Relaxed structures: NiCuAl5

In NiCuAl5, every Ni atom was replaced by Co, Ir or Pt. Each began in the structure of NiCuAl5, and the atoms and the lattice relaxed within its symmetry.

NiCuAl5 (Cm), relaxed in PBEsol (GPAW):
{"group": "Cm", "cell": {"a": 11.901, "b": 2.718, "c": 6.429, "beta": 105.13}, "sites": [["Al", "2a", 0.0802, 0.5, 0.7417], ["Al", "2a", 0.1402, 0, 0.4042], ["Al", "2a", 0.2531, 0.5, 0.1357], ["Al", "2a", 0.3534, 0.5, 0.5741], ["Al", "2a", 0.4572, 0.5, 0.9963], ["Cu", "2a", 0.4504, 0, 0.3323], ["Ni", "2a", 0.2655, 0, 0.8158]]}

CoCuAl5 (Cm), relaxed in r2SCAN (VASP):
{"group": "Cm", "cell": {"a": 11.941, "b": 2.696, "c": 6.336, "beta": 104.27}, "sites": [["Al", "2a", 0.0817, 0.5, 0.7469], ["Al", "2a", 0.1438, 0, 0.411], ["Al", "2a", 0.2557, 0.5, 0.1347], ["Al", "2a", 0.3525, 0.5, 0.5724], ["Al", "2a", 0.4482, 0.5, 0.989], ["Co", "2a", 0.2627, 0, 0.8125], ["Cu", "2a", 0.4554, 0, 0.3335]]}

CoCuAl5 (Cm), relaxed in PBEsol (GPAW):
{"group": "Cm", "cell": {"a": 11.933, "b": 2.705, "c": 6.376, "beta": 105.1}, "sites": [["Al", "2a", 0.0825, 0.5, 0.7463], ["Al", "2a", 0.1418, 0, 0.4069], ["Al", "2a", 0.2542, 0.5, 0.1328], ["Al", "2a", 0.3526, 0.5, 0.5734], ["Al", "2a", 0.4514, 0.5, 0.9928], ["Co", "2a", 0.2646, 0, 0.8128], ["Cu", "2a", 0.4529, 0, 0.335]]}

IrCuAl5 (Cm), relaxed in PBEsol (GPAW):
{"group": "Cm", "cell": {"a": 12.083, "b": 2.798, "c": 6.447, "beta": 106.39}, "sites": [["Al", "2a", 0.0431, 0, 0.0009], ["Al", "2a", 0.1424, 0, 0.4306], ["Al", "2a", 0.2467, 0, 0.8574], ["Al", "2a", 0.3605, 0.5, 0.598], ["Al", "2a", 0.4244, 0, 0.2592], ["Cu", "2a", 0.0475, 0.5, 0.6667], ["Ir", "2a", 0.2355, 0.5, 0.1873]]}

PtCuAl5 (Cm), relaxed in PBEsol (GPAW):
{"group": "Cm", "cell": {"a": 12.128, "b": 2.776, "c": 6.536, "beta": 105.26}, "sites": [["Al", "2a", 0.0704, 0.5, 0.7371], ["Al", "2a", 0.1385, 0, 0.3992], ["Al", "2a", 0.2537, 0.5, 0.1491], ["Al", "2a", 0.3593, 0.5, 0.5679], ["Al", "2a", 0.4627, 0.5, 0.0015], ["Cu", "2a", 0.4527, 0, 0.3318], ["Pt", "2a", 0.2627, 0, 0.8135]]}

PtCuAl5 (Cm), held on the lattice of NiCuAl5, relaxed in r2SCAN (VASP):
{"group": "Cm", "cell": {"a": 11.899, "b": 2.704, "c": 6.41, "beta": 104.56}, "sites": [["Al", "2a", 0.068, 0.5, 0.7343], ["Al", "2a", 0.1399, 0, 0.4005], ["Al", "2a", 0.2542, 0.5, 0.1524], ["Al", "2a", 0.3598, 0.5, 0.5674], ["Al", "2a", 0.463, 0.5, 0.0004], ["Cu", "2a", 0.4537, 0, 0.3299], ["Pt", "2a", 0.2614, 0, 0.8151]]}

PtCuAl5 (Cm), held on the lattice of NiCuAl5, relaxed in PBEsol (GPAW):
{"group": "Cm", "cell": {"a": 11.901, "b": 2.719, "c": 6.429, "beta": 105.14}, "sites": [["Al", "2a", 0.0695, 0.5, 0.7362], ["Al", "2a", 0.1386, 0, 0.4007], ["Al", "2a", 0.2508, 0.5, 0.1497], ["Al", "2a", 0.3599, 0.5, 0.5666], ["Al", "2a", 0.4656, 0.5, 0.0025], ["Cu", "2a", 0.4517, 0, 0.3291], ["Pt", "2a", 0.2638, 0, 0.8152]]}
